Relaxed structures: Rh6PdCu

The Pd and Cu atoms of Rh6PdCu were arranged in different patterns on the sites that they share. All patterns used one cell of 24 atoms with 6 of these sites, and the atoms and the lattice relaxed.

Rh6PdCu (C2/m), C2/m order with 50% unlike pairs, relaxed in r2SCAN:
{"group": "C2/m", "cell": {"a": 8.472, "b": 3.796, "c": 7.576, "beta": 116.48}, "sites": [["Cu", "2c", 0, 0, 0.5], ["Pd", "2a", 0, 0, 0], ["Rh", "4i", 0.0004, 0.5, 0.7469], ["Rh", "4i", 0.2468, 0, 0.8688], ["Rh", "4i", 0.2483, 0.5, 0.6202]]}

Rh6PdCu (C2/m), C2/m order with 50% unlike pairs, relaxed in PBEsol:
{"group": "C2/m", "cell": {"a": 8.433, "b": 3.773, "c": 7.531, "beta": 116.47}, "sites": [["Cu", "2c", 0, 0, 0.5], ["Pd", "2a", 0, 0, 0], ["Rh", "4i", 0.0003, 0.5, 0.7478], ["Rh", "4i", 0.2469, 0, 0.8692], ["Rh", "4i", 0.2482, 0.5, 0.6205]]}

Rh6PdCu (C2/m), C2/m order with 83% unlike pairs, relaxed in r2SCAN:
{"group": "C2/m", "cell": {"a": 8.481, "b": 11.384, "c": 7.579, "beta": 116.59}, "sites": [["Cu", "2b", 0, 0.5, 0], ["Cu", "4h", 0, 0.1666, 0.5], ["Pd", "2d", 0, 0.5, 0.5], ["Pd", "4g", 0, 0.167, 0], ["Rh", "4i", 0.0002, 0, 0.254], ["Rh", "4i", 0.2483, 0.5, 0.878], ["Rh", "4i", 0.2488, 0, 0.6271], ["Rh", "8j", 0.0001, 0.3334, 0.7504], ["Rh", "8j", 0.2492, 0.1652, 0.8707], ["Rh", "8j", 0.2497, 0.3321, 0.6215]]}

Rh6PdCu (C2/m), C2/m order with 83% unlike pairs, relaxed in PBEsol:
{"group": "C2/m", "cell": {"a": 8.438, "b": 11.317, "c": 7.536, "beta": 116.56}, "sites": [["Cu", "2b", 0, 0.5, 0], ["Cu", "4h", 0, 0.1665, 0.5], ["Pd", "2d", 0, 0.5, 0.5], ["Pd", "4g", 0, 0.1669, 0], ["Rh", "4i", 0.0006, 0, 0.2535], ["Rh", "4i", 0.2484, 0.5, 0.8776], ["Rh", "4i", 0.249, 0, 0.6272], ["Rh", "8j", 0.0003, 0.3333, 0.7506], ["Rh", "8j", 0.2493, 0.1653, 0.871], ["Rh", "8j", 0.2495, 0.3321, 0.6217]]}

Rh6PdCu (C2), relaxed in PBEsol:
{"group": "C2", "cell": {"a": 8.434, "b": 11.315, "c": 7.539, "beta": 116.55}, "sites": [["Cu", "2a", 0, 0.333, 0], ["Cu", "2b", 0, 0.3333, 0.5], ["Cu", "2b", 0, 0.6669, 0.5], ["Pd", "2a", 0, 0.0002, 0], ["Pd", "2a", 0, 0.6669, 0], ["Pd", "2b", 0, 0.9998, 0.5], ["Rh", "4c", 0, 0.8324, 0.7486], ["Rh", "4c", 0.0003, 0.4997, 0.2514], ["Rh", "4c", 0.0004, 0.1682, 0.7507], ["Rh", "4c", 0.2456, 0.4998, 0.6228], ["Rh", "4c", 0.2457, 0.3333, 0.8726], ["Rh", "4c", 0.2472, 0.4982, 0.1237], ["Rh", "4c", 0.2479, 0.3323, 0.3742], ["Rh", "4c", 0.2492, 0.1681, 0.6214], ["Rh", "4c", 0.2495, 0.6681, 0.8711]]}
